Computed properties of IrRu2Co (P-6m2)

IrRu2Co was built from MoRu2Co (P-6m2; itself made from Ru by substitution) by replacing Mo by Ir.

How was it computed?
Structure relaxed by PBEsol in the program VASP. Relaxed separately: the machine-learned potential MACE-MPA-0.

Computing times, on virtual CPUs of a shared server
Method | k-points | One run
PBEsol (VASP) | 16×16×5 | 2.2 min on 1 CPU
LAK (VASP) | 16×16×5 | 5.2 min on 2 CPUs
MACE-MPA-0 | n/a | under 1 s on 1 CPU
One run is the wall time to compute the 4-atom cell from scratch, at fixed geometry with those k-points, plus any analysis of its bands, orbitals and charges, which differs between methods.

The plasma energy is the unscreened one, from the bands' slopes on the Fermi surface, which was sampled on a fine grid of its own, and not on the k-mesh. It is not the plasmon's energy, which is shifted by transitions between bands. Among metals that have been measured, Drude fits to optical data mostly come within 10% of such values for simple and noble metals. They are up to about 40% lower for transition metals and their compounds, and lower still for strongly correlated ones. The mean over directions is a root mean square. Spin-orbit coupling can matter with Ir: in tests on metals with 5d elements, it lowered the plasma energy by 5% typically and 17% at most. Bulk IrRu2Co was computed with parallel spins. At its relaxed geometry under PBEsol, the lower of two antiparallel starts ends within 15 meV per magnetic atom, so the true order is left open.

Where are the atoms?
The crystal is hexagonal (P-6m2). Its primitive cell in JSON:
{"lattice_angstrom": [[2.6699, 0.0, 0.0], [-1.3349, 2.3122, 0.0], [0.0, 0.0, 8.3281]], "species": ["Co", "Ir", "Ru", "Ru"], "fractional": [[0.0, 0.0, 0.0], [0.0, 0.0, 0.5], [0.3333, 0.6667, 0.2388], [0.3333, 0.6667, 0.7612]]}

What does the calculation predict?
Method | Formation energy (eV/atom) | Spin moment per atom (μB) | Volume per atom (Å³) | Drude plasma energy (mean over directions), in eV
PBEsol | 0.068 | 0.28 | 12.85 | 6.75
MACE-MPA-0 | 0.070 | n/a | 13.41 | n/a

It has no band gap in PBEsol, and the states at the Fermi level are mainly Ru d and Co d. With 21×21×6 k-points in place of 16×16×5, PBEsol gives a spin moment per atom of 0.25 μB. LAK in the program VASP disagrees on the spin moment per atom, giving 0.47 μB.

What is known of its stability?
At 0 K, MACE-MPA-0 finds no imaginary vibration in a supercell of 64 atoms. In PBEsol it is unstable against its elements.